Relaxed structures: Pd4S

In Pd4S, a fraction x of the S atoms was replaced by Te. Every composition used one cell of 10 atoms with 2 of these sites, and the atoms and the lattice relaxed.

Pd4S (P-421c), relaxed in mBEEF (VASP):
{"group": "P-42_1c", "cell": {"a": 5.113, "c": 5.622}, "sites": [["Pd", "8e", 0.154, 0.2692, 0.3437], ["S", "2a", 0, 0, 0]]}

Pd4S (P-421c), relaxed in HSE12 (our DFT code):
{"group": "P-42_1c", "cell": {"a": 5.106, "c": 5.678}, "sites": [["Pd", "8e", 0.1577, 0.2726, 0.3454], ["S", "2a", 0, 0, 0]]}

Pd8TeS (P-4), relaxed in mBEEF (VASP):
{"group": "P-4", "cell": {"a": 5.262, "c": 5.688}, "sites": [["Pd", "4h", 0.1393, 0.2781, 0.3532], ["Pd", "4h", 0.2436, 0.3753, 0.8341], ["S", "1d", 0.5, 0.5, 0.5], ["Te", "1a", 0, 0, 0]]}

Pd8TeS (P-4), relaxed in r2SCAN+SOC (our DFT code):
{"group": "P-4", "cell": {"a": 5.29, "c": 5.729}, "sites": [["Pd", "4h", 0.1364, 0.2789, 0.3562], ["Pd", "4h", 0.2436, 0.38, 0.8349], ["S", "1d", 0.5, 0.5, 0.5], ["Te", "1a", 0, 0, 0]]}

Pd8TeS (P-4), relaxed in HSE12 (our DFT code):
{"group": "P-4", "cell": {"a": 5.271, "c": 5.706}, "sites": [["Pd", "4h", 0.1417, 0.2801, 0.3524], ["Pd", "4h", 0.2427, 0.3741, 0.8331], ["S", "1d", 0.5, 0.5, 0.5], ["Te", "1a", 0, 0, 0]]}

Pd4Te (P-421c), relaxed in r2SCAN+SOC (our DFT code):
{"group": "P-42_1c", "cell": {"a": 5.448, "c": 5.784}, "sites": [["Pd", "8e", 0.1097, 0.2721, 0.3538], ["Te", "2a", 0, 0, 0]]}

Pd4Te (P-421c), relaxed in HSE12 (our DFT code):
{"group": "P-42_1c", "cell": {"a": 5.414, "c": 5.791}, "sites": [["Pd", "8e", 0.1151, 0.2715, 0.3491], ["Te", "2a", 0, 0, 0]]}
